Relaxed structures: MgCdTe2

The amount of Bi in MgCdTe2 was varied, by putting it in place of one Te atom (site 6 of 6) in cells of 24 and 12 atoms. In each cell the atoms and the lattice relaxed.

MgCdTe2 (Pmm2), relaxed in r2SCAN (VASP):
{"group": "Pmm2", "cell": {"a": 4.61, "b": 4.61, "c": 19.463}, "sites": [["Cd", "1a", 0, 0, 0.0011], ["Cd", "1a", 0, 0, 0.3343], ["Cd", "1d", 0.5, 0.5, 0.8313], ["Mg", "1a", 0, 0, 0.6646], ["Mg", "1d", 0.5, 0.5, 0.1677], ["Mg", "1d", 0.5, 0.5, 0.5009], ["Te", "1b", 0, 0.5, 0.0865], ["Te", "1b", 0, 0.5, 0.4197], ["Te", "1b", 0, 0.5, 0.7459], ["Te", "1c", 0.5, 0, 0.249], ["Te", "1c", 0.5, 0, 0.5828], ["Te", "1c", 0.5, 0, 0.9162]]}

MgCdTe2 (Pmm2), relaxed in PBEsol (VASP):
{"group": "Pmm2", "cell": {"a": 4.581, "b": 4.581, "c": 19.326}, "sites": [["Cd", "1a", 0, 0, 0.0007], ["Cd", "1a", 0, 0, 0.3339], ["Cd", "1d", 0.5, 0.5, 0.8322], ["Mg", "1a", 0, 0, 0.6655], ["Mg", "1d", 0.5, 0.5, 0.1673], ["Mg", "1d", 0.5, 0.5, 0.5005], ["Te", "1b", 0, 0.5, 0.0852], ["Te", "1b", 0, 0.5, 0.4184], ["Te", "1b", 0, 0.5, 0.7476], ["Te", "1c", 0.5, 0, 0.2493], ["Te", "1c", 0.5, 0, 0.583], ["Te", "1c", 0.5, 0, 0.9164]]}

Bi substituting for Te (site 6 of 6) in MgCdTe2 (Pmm2), 8.33% Bi, spin-polarized, relaxed in r2SCAN (VASP):
24
Lattice="-4.6009 4.5397 0 4.6009 4.5397 0 0 4.5397 -19.92" pbc="T T T"
Te 0 11.349 -18.268
Bi 0 6.809 -18.101
Mg -2.387 6.809 -16.511
Mg 2.387 6.809 -16.511
Te -2.3 9.079 -14.884
Te 2.3 9.079 -14.884
Cd 0 4.567 -13.215
Cd 0 9.052 -13.215
Te 0 6.809 -11.495
Te 0 11.349 -11.542
Mg -2.315 6.809 -9.933
Mg 2.315 6.809 -9.933
Te -2.3 4.54 -8.304
Te 2.3 4.54 -8.304
Mg 0 4.542 -6.708
Mg 0 9.077 -6.708
Te 0 2.27 -5.093
Te 0 6.809 -5.087
Cd -2.3 6.809 -3.426
Cd 2.3 6.809 -3.426
Te -2.3 4.54 -1.728
Te 2.3 4.54 -1.728
Cd 0 0.095 -0.059
Cd 0 4.445 -0.059

Bi substituting for Te (site 6 of 6) in MgCdTe2 (Pmm2), 8.33% Bi, spin-polarized, relaxed in PBEsol (VASP):
24
Lattice="-4.5709 4.502 0 4.5709 4.502 0 0 4.502 -19.8106" pbc="T T T"
Te 0 11.255 -18.208
Bi 0 6.753 -18.007
Mg -2.384 6.753 -16.433
Mg 2.384 6.753 -16.433
Te -2.285 9.004 -14.795
Te 2.285 9.004 -14.795
Cd 0 4.534 -13.154
Cd 0 8.972 -13.154
Te 0 11.255 -11.509
Te 0 6.753 -11.449
Mg -2.305 6.753 -9.89
Mg 2.305 6.753 -9.89
Te -2.285 4.502 -8.253
Te 2.285 4.502 -8.253
Mg 0 4.505 -6.655
Mg 0 9.001 -6.655
Te 0 2.251 -5.03
Te 0 6.753 -5.021
Cd -2.286 6.753 -3.39
Cd 2.286 6.753 -3.39
Te -2.285 4.502 -1.71
Te 2.285 4.502 -1.71
Cd 0 0.1 -0.066
Cd 0 4.402 -0.066

Bi substituting for Te (site 6 of 6) in MgCdTe2 (Pmm2), 16.7% Bi, spin-polarized, relaxed in r2SCAN (VASP):
12
Lattice="0 -4.5541 0 -4.4966 0 0 0 0 -20.4443" pbc="T T T"
Bi 0 -2.277 -18.778
Mg -2.248 -2.277 -16.804
Te -2.248 0 -15.196
Cd 0 0 -13.466
Te 0 -2.277 -11.79
Mg -2.248 -2.277 -10.146
Te -2.248 0 -8.535
Mg 0 0 -6.879
Te 0 -2.277 -5.279
Cd -2.248 -2.277 -3.554
Te -2.248 0 -1.877
Cd 0 0 -0.14

Bi substituting for Te (site 6 of 6) in MgCdTe2 (Pmm2), 16.7% Bi, spin-polarized, relaxed in PBEsol (VASP):
12
Lattice="0 -4.5164 0 -4.466 0 0 0 0 -20.3484" pbc="T T T"
Bi 0 -2.258 -18.709
Mg -2.233 -2.258 -16.741
Te -2.233 0 -15.117
Cd 0 0 -13.414
Te 0 -2.258 -11.757
Mg -2.233 -2.258 -10.109
Te -2.233 0 -8.488
Mg 0 0 -6.831
Te 0 -2.258 -5.217
Cd -2.233 -2.258 -3.521
Te -2.233 0 -1.859
Cd 0 0 -0.151
